Relaxed structures: Zr2CoNi

Hydrostatic pressure was applied to Zr2CoNi. The atoms and the lattice relaxed at each pressure.

Zr2CoNi (P21/m), at 4 GPa, relaxed in r2SCAN:
{"group": "P2_1/m", "cell": {"a": 5.18, "b": 4.009, "c": 6.416, "beta": 107.98}, "sites": [["Co", "2e", 0.3252, 0.25, 0.7096], ["Ni", "2e", 0.3327, 0.25, 0.2058], ["Zr", "2e", 0.2206, 0.75, 0.4333], ["Zr", "2e", 0.2215, 0.75, 0.9279]]}

Zr2CoNi (P21/m), at 4 GPa, relaxed in PBEsol:
{"group": "P2_1/m", "cell": {"a": 5.108, "b": 3.988, "c": 6.405, "beta": 108.25}, "sites": [["Co", "2e", 0.3265, 0.25, 0.7097], ["Ni", "2e", 0.3325, 0.25, 0.2059], ["Zr", "2e", 0.2194, 0.75, 0.4327], ["Zr", "2e", 0.2202, 0.75, 0.9276]]}

Zr2CoNi (P21/m), at 4 GPa, relaxed in HSE06:
{"group": "P2_1/m", "cell": {"a": 5.194, "b": 4.038, "c": 6.269, "beta": 107.58}, "sites": [["Co", "2e", 0.3218, 0.25, 0.7084], ["Ni", "2e", 0.331, 0.25, 0.2055], ["Zr", "2e", 0.2208, 0.75, 0.4336], ["Zr", "2e", 0.2248, 0.75, 0.9278]]}

Zr2CoNi (P21/m), at 4 GPa, relaxed in HISS:
{"group": "P2_1/m", "cell": {"a": 5.199, "b": 4.049, "c": 6.221, "beta": 107.55}, "sites": [["Co", "2e", 0.3215, 0.25, 0.7079], ["Ni", "2e", 0.3307, 0.25, 0.2053], ["Zr", "2e", 0.2216, 0.75, 0.4338], ["Zr", "2e", 0.2262, 0.75, 0.9276]]}

Zr2CoNi (P21/m), at 8 GPa, relaxed in r2SCAN:
{"group": "P2_1/m", "cell": {"a": 5.138, "b": 3.988, "c": 6.35, "beta": 107.86}, "sites": [["Co", "2e", 0.3245, 0.25, 0.7096], ["Ni", "2e", 0.3322, 0.25, 0.2057], ["Zr", "2e", 0.2204, 0.75, 0.4333], ["Zr", "2e", 0.2206, 0.75, 0.928]]}

Zr2CoNi (P21/m), at 8 GPa, relaxed in PBEsol:
{"group": "P2_1/m", "cell": {"a": 5.071, "b": 3.965, "c": 6.339, "beta": 108.11}, "sites": [["Co", "2e", 0.3257, 0.25, 0.7097], ["Ni", "2e", 0.332, 0.25, 0.2058], ["Zr", "2e", 0.2193, 0.75, 0.4327], ["Zr", "2e", 0.2193, 0.75, 0.9277]]}

Zr2CoNi (P21/m), at 8 GPa, relaxed in HSE06:
{"group": "P2_1/m", "cell": {"a": 5.15, "b": 4.015, "c": 6.215, "beta": 107.52}, "sites": [["Co", "2e", 0.3214, 0.25, 0.7083], ["Ni", "2e", 0.3305, 0.25, 0.2055], ["Zr", "2e", 0.2202, 0.75, 0.4334], ["Zr", "2e", 0.2236, 0.75, 0.928]]}

Zr2CoNi (P21/m), at 8 GPa, relaxed in HISS:
{"group": "P2_1/m", "cell": {"a": 5.159, "b": 4.024, "c": 6.169, "beta": 107.52}, "sites": [["Co", "2e", 0.321, 0.25, 0.7078], ["Ni", "2e", 0.3302, 0.25, 0.2052], ["Zr", "2e", 0.2211, 0.75, 0.4334], ["Zr", "2e", 0.2251, 0.75, 0.9277]]}

Zr2CoNi (P21/m), at 12 GPa, relaxed in r2SCAN:
{"group": "P2_1/m", "cell": {"a": 5.099, "b": 3.969, "c": 6.287, "beta": 107.73}, "sites": [["Co", "2e", 0.3239, 0.25, 0.7097], ["Ni", "2e", 0.3317, 0.25, 0.2057], ["Zr", "2e", 0.2199, 0.75, 0.9282], ["Zr", "2e", 0.2202, 0.75, 0.4332]]}

Zr2CoNi (P21/m), at 12 GPa, relaxed in PBEsol:
{"group": "P2_1/m", "cell": {"a": 5.035, "b": 3.947, "c": 6.278, "beta": 108.0}, "sites": [["Co", "2e", 0.325, 0.25, 0.7097], ["Ni", "2e", 0.3316, 0.25, 0.2057], ["Zr", "2e", 0.2187, 0.75, 0.9278], ["Zr", "2e", 0.2191, 0.75, 0.4326]]}

Zr2CoNi (P21/m), at 12 GPa, relaxed in HSE06:
{"group": "P2_1/m", "cell": {"a": 5.113, "b": 3.993, "c": 6.163, "beta": 107.51}, "sites": [["Co", "2e", 0.3212, 0.25, 0.7082], ["Ni", "2e", 0.33, 0.25, 0.2054], ["Zr", "2e", 0.2198, 0.75, 0.433], ["Zr", "2e", 0.2228, 0.75, 0.9279]]}

Zr2CoNi (P21/m), at 12 GPa, relaxed in HISS:
{"group": "P2_1/m", "cell": {"a": 5.123, "b": 4.002, "c": 6.12, "beta": 107.48}, "sites": [["Co", "2e", 0.3207, 0.25, 0.7077], ["Ni", "2e", 0.3298, 0.25, 0.2051], ["Zr", "2e", 0.2206, 0.75, 0.4331], ["Zr", "2e", 0.2242, 0.75, 0.9277]]}
